Relaxed structures: Li2TaNbO6

A uniaxial stress strained Li2TaNbO6 along [0001]. Positive strain is tensile. The atoms and the rest of the lattice relaxed, so that the only stress is the imposed one.

Li2TaNbO6 (R3), -2% uniaxial strain along [0001], relaxed in PBEsol (VASP):
{"group": "R3", "cell": {"a": 5.168, "c": 13.517}, "sites": [["Li", "3a", 0, 0, 0.2165], ["Li", "3a", 0, 0, 0.7193], ["Nb", "3a", 0, 0, 0.999], ["O", "9b", 0.0107, 0.3814, 0.2649], ["O", "9b", 0.0117, 0.6308, 0.7649], ["Ta", "3a", 0, 0, 0.4996]]}

Li2TaNbO6 (R3), -3% uniaxial strain along [0001], relaxed in PBEsol (VASP):
{"group": "R3", "cell": {"a": 5.183, "c": 13.379}, "sites": [["Li", "3a", 0, 0, 0.2798], ["Li", "3a", 0, 0, 0.7826], ["Nb", "3a", 0, 0, 0.0012], ["O", "9b", 0.0477, 0.7025, 0.5687], ["O", "9b", 0.0481, 0.3442, 0.0687], ["Ta", "3a", 0, 0, 0.5006]]}

Li2TaNbO6 (R3), -3% uniaxial strain along [0001], other dimensions held, relaxed in PBEsol (VASP):
{"group": "R3", "cell": {"a": 5.138, "c": 13.379}, "sites": [["Li", "3a", 0, 0, 0.281], ["Li", "3a", 0, 0, 0.7835], ["Nb", "3a", 0, 0, 0.0012], ["O", "9b", 0.0443, 0.6979, 0.5684], ["O", "9b", 0.0445, 0.3452, 0.0683], ["Ta", "3a", 0, 0, 0.5005]]}
